Relaxed structures: CaCd

The crystal structure of CaCd was changed from Pnma to CsCl type or R-3m. The composition was held, and the atoms and the lattice relaxed within each structure's symmetry.

CaCd (Pnma), relaxed in LDA (SIESTA) (doubtful: it relaxed to a cell whose proportions differ from the given one's by over 8%):
{"group": "Pnma", "cell": {"a": 7.055, "b": 4.907, "c": 6.126}, "sites": [["Ca", "4c", 0.1706, 0.25, 0.1381], ["Cd", "4c", 0.0403, 0.25, 0.6344]]}

CaCd (Pm-3m), relaxed in r2SCAN (our DFT code):
{"group": "Pm-3m", "cell": {"a": 3.817}, "sites": [["Ca", "1a", 0, 0, 0], ["Cd", "1b", 0.5, 0.5, 0.5]]}

CaCd (Pm-3m), relaxed in LDA (SIESTA):
{"group": "Pm-3m", "cell": {"a": 3.677}, "sites": [["Ca", "1a", 0, 0, 0], ["Cd", "1b", 0.5, 0.5, 0.5]]}

CaCd (Fd-3m), relaxed in r2SCAN (our DFT code):
{"group": "Fd-3m", "origin": 2, "cell": {"a": 7.407}, "sites": [["Ca", "8a", 0.125, 0.125, 0.125], ["Cd", "8b", 0.125, 0.125, 0.625]]}

CaCd (Fd-3m), relaxed in PBEsol (our DFT code):
{"group": "Fd-3m", "origin": 2, "cell": {"a": 7.316}, "sites": [["Ca", "8b", 0.125, 0.125, 0.625], ["Cd", "8a", 0.125, 0.125, 0.125]]}

CaCd (Fd-3m), relaxed in LDA (SIESTA):
{"group": "Fd-3m", "origin": 2, "cell": {"a": 7.138}, "sites": [["Ca", "8a", 0.125, 0.125, 0.125], ["Cd", "8b", 0.125, 0.125, 0.625]]}
